Relaxed structures: Ni2Al5

Films of Ni2Al5 with (001) faces were cut to different thicknesses. Each has the bulk's composition, and bare surfaces. The in-plane lattice was held at the bulk's, and all atoms relaxed.

The (001) surface of Ni2Al5 (C2/c), 6.6 Å film, relaxed in PBEsol:
14
Lattice="4.7232 0 0 -2.3616 6.3468 0 0 0 18.6889" pbc="T T F"
Al 0.939 4.305 6.889
Al 3.211 2.739 7.07
Ni 3.633 0.38 7.152
Al -1.378 5.477 7.196
Al 0.89 1.661 7.981
Ni 1.821 3.716 9.109
Al 0.565 6.099 9.24
Al -0.565 3.73 9.449
Ni -1.821 6.113 9.58
Al 1.471 1.821 10.708
Ni 3.452 3.102 11.537
Al 1.378 4.351 11.493
Al 3.874 0.743 11.619
Al -0.939 5.523 11.8

The (001) surface of Ni2Al5 (C2/c), 9.9 Å film, relaxed in PBEsol:
21
Lattice="4.7232 0 0 -2.3616 6.3468 0 0 0 21.9947" pbc="T T F"
Al 0.643 4.321 6.696
Ni 3.336 0.387 6.907
Al 3.088 2.754 7.072
Al -1.685 5.457 7.292
Al 0.718 1.646 7.905
Ni 1.719 3.745 8.845
Al 0.722 6.129 9.083
Al -0.657 3.757 9.702
Ni -1.608 6.169 9.759
Al 1.818 1.87 10.472
Al 1.78 4.556 10.997
Al 4.179 0.896 11.523
Ni 3.115 2.943 12.236
Al -0.657 5.355 12.293
Al 0.722 2.984 12.912
Ni 1.719 5.367 13.15
Al 3.08 1.119 14.09
Al 3.039 3.655 14.703
Al 0.726 0.011 14.923
Ni 0.975 2.378 15.088
Al 0.643 4.791 15.299

The (001) surface of Ni2Al5 (C2/c), 13.2 Å film, relaxed in PBEsol:
28
Lattice="4.7232 0 0 -2.3616 6.3468 0 0 0 25.3005" pbc="T T F"
Al 0.611 4.298 6.716
Ni 3.287 0.366 6.917
Al 3.05 2.732 7.109
Al -1.723 5.445 7.321
Al 0.681 1.627 7.936
Ni 1.679 3.738 8.87
Al 0.713 6.091 9.093
Al -0.693 3.734 9.721
Ni -1.614 6.145 9.791
Al 1.82 1.86 10.475
Al 1.709 4.521 11.061
Al 4.207 0.88 11.498
Ni 3.238 2.958 12.094
Al -0.725 5.455 12.155
Al 0.725 2.941 13.146
Ni 1.486 5.438 13.206
Al 2.878 1.169 13.803
Al 3.014 3.875 14.239
Al 0.542 0.189 14.826
Ni 1.614 2.251 15.51
Al 0.693 4.662 15.58
Al -0.713 2.305 16.207
Ni -1.679 4.658 16.431
Al 1.681 0.422 17.364
Al 1.723 2.951 17.979
Al 1.673 5.664 18.192
Ni 3.797 1.683 18.383
Al -0.611 4.098 18.585

The (001) surface of Ni2Al5 (C2/c), 16.5 Å film, relaxed in PBEsol:
35
Lattice="4.7232 0 0 -2.3616 6.3468 0 0 0 28.6063" pbc="T T F"
Al 0.615 4.306 6.732
Ni 3.28 0.374 6.929
Al 3.057 2.743 7.119
Al -1.722 5.457 7.325
Al 0.687 1.639 7.946
Ni 1.69 3.746 8.881
Al 0.739 6.104 9.108
Al -0.673 3.746 9.727
Ni -1.588 6.156 9.788
Al 1.844 1.866 10.485
Al 1.74 4.531 11.061
Al 4.224 0.89 11.494
Ni 3.258 2.97 12.108
Al -0.701 5.437 12.176
Al 0.754 2.96 13.12
Ni 1.527 5.437 13.196
Al 2.896 1.161 13.808
Al 3.056 3.84 14.303
Al 0.535 0.172 14.798
Ni 1.527 2.243 15.411
Al 0.754 4.719 15.486
Al -0.701 2.243 16.43
Ni -1.465 4.71 16.498
Al 1.862 0.443 17.112
Al 1.74 3.148 17.546
Al 1.844 5.813 18.122
Ni 3.135 1.524 18.818
Al -0.673 3.933 18.88
Al 0.739 1.576 19.499
Ni 1.69 3.934 19.725
Al 0.687 6.04 20.66
Al 3.001 2.223 21.281
Al -1.666 4.937 21.488
Ni 0.918 0.959 21.677
Al 0.615 3.373 21.874
